Relaxed structures: GeSiO4

One point defect at a time was put into GeSiO4: O vacancy (site 2 of 2); Si vacancy. The perfect cell has 24 atoms. Its lattice was held, and the atoms relaxed.

A neutral O vacancy (site 2 of 2) in GeSiO4 (C2221), 24-atom cell, relaxed in PBEsol (VASP):
23
Lattice="0 7.0753 0 -7.0799 0 0 3.54 -3.5377 7.0134" pbc="T T T"
Si -5.756 -0.002 0.061
O -3.025 2.118 0.215
O 0.213 5.941 0.458
O -1.209 3.677 1.297
O -4.905 0.347 1.414
Ge -3.527 1.363 1.725
Ge -0.066 4.898 1.819
O -5.684 4.009 2.126
O -2.26 0.266 2.177
O -3.819 2.454 3.059
O -0.635 -1.424 3.291
Si -4.841 3.665 3.477
Si -1.481 -0.042 3.573
O -0.407 1.172 3.815
O -4.02 4.974 3.965
O 1.275 3.249 4.723
O -2.442 -0.112 4.882
Ge 0.055 2.113 5.196
Ge -3.773 -1.157 5.449
O -1.272 2.985 5.87
O 0.802 1.087 6.385
O -2.99 -2.211 6.616
Si 1.575 -0.218 6.917

A neutral Si vacancy in GeSiO4 (C2221), 24-atom cell, spin-polarized, relaxed in PBEsol (VASP):
{"group": "C2", "cell": {"a": 15.71, "b": 7.08, "c": 7.075, "beta": 116.77}, "sites": [["Ge", "4c", 0.1075, 0.7173, 0.8646], ["Ge", "4c", 0.1235, 0.2686, 0.4398], ["O", "4c", 0.0104, 0.7067, 0.3584], ["O", "4c", 0.0402, 0.1619, 0.2105], ["O", "4c", 0.0713, 0.4485, 0.5327], ["O", "4c", 0.0883, 0.9004, 0.0103], ["O", "4c", 0.1478, 0.5214, 0.0335], ["O", "4c", 0.1727, 0.1176, 0.6582], ["O", "4c", 0.2062, 0.7777, 0.8279], ["O", "4c", 0.2179, 0.3774, 0.4189], ["Si", "2a", 0, 0.0288, 0], ["Si", "4c", 0.2462, 0.4542, 0.2374]]}
